Relaxed structures: Zr2PtZn

Films of Zr2PtZn with (110) faces were cut to different thicknesses. Each has the bulk's composition, and bare surfaces. The in-plane lattice was held at the bulk's, and all atoms relaxed.

The (110) surface of Zr2PtZn (P4mm), 4.7 Å film, relaxed in PBEsol (Quantum ESPRESSO):
8
Lattice="6.4637 0 0 0 4.7348 0 0 0 15.3674" pbc="T T F"
Zn 0.691 2.367 6.299
Zr 4.304 2.367 6.516
Zr 2.19 0 6.704
Pt 5.741 0 6.683
Zr 2.19 2.367 8.663
Pt 5.741 2.367 8.684
Zr 4.304 0 8.852
Zn 0.691 0 9.069

The (110) surface of Zr2PtZn (P4mm), 7.1 Å film, relaxed in PBEsol (Quantum ESPRESSO):
12
Lattice="6.4637 0 0 0 4.7348 0 0 0 17.7347" pbc="T T F"
Zn 0.705 2.367 6.383
Zr 4.321 2.367 6.549
Zr 2.204 0 6.613
Pt 5.778 0 6.622
Zn 0.626 0 8.867
Zr 4.231 0 8.867
Zr 2.233 2.367 8.867
Pt 5.676 2.367 8.867
Zr 2.204 0 11.121
Pt 5.778 0 11.113
Zr 4.321 2.367 11.186
Zn 0.705 2.367 11.352

The (110) surface of Zr2PtZn (P4mm), 9.5 Å film, relaxed in PBEsol (Quantum ESPRESSO):
16
Lattice="6.4637 0 0 0 4.7348 0 0 0 20.1021" pbc="T T F"
Zn 0.691 2.367 6.331
Zr 4.339 2.367 6.5
Zr 2.172 0 6.638
Pt 5.795 0 6.691
Zr 2.271 2.367 8.735
Pt 5.71 2.367 8.764
Zr 4.216 0 8.89
Zn 0.661 0 9.002
Zn 0.661 2.367 11.1
Zr 4.216 2.367 11.212
Pt 5.71 0 11.339
Zr 2.271 0 11.367
Pt 5.795 2.367 13.411
Zr 2.172 2.367 13.464
Zr 4.339 0 13.602
Zn 0.691 0 13.771
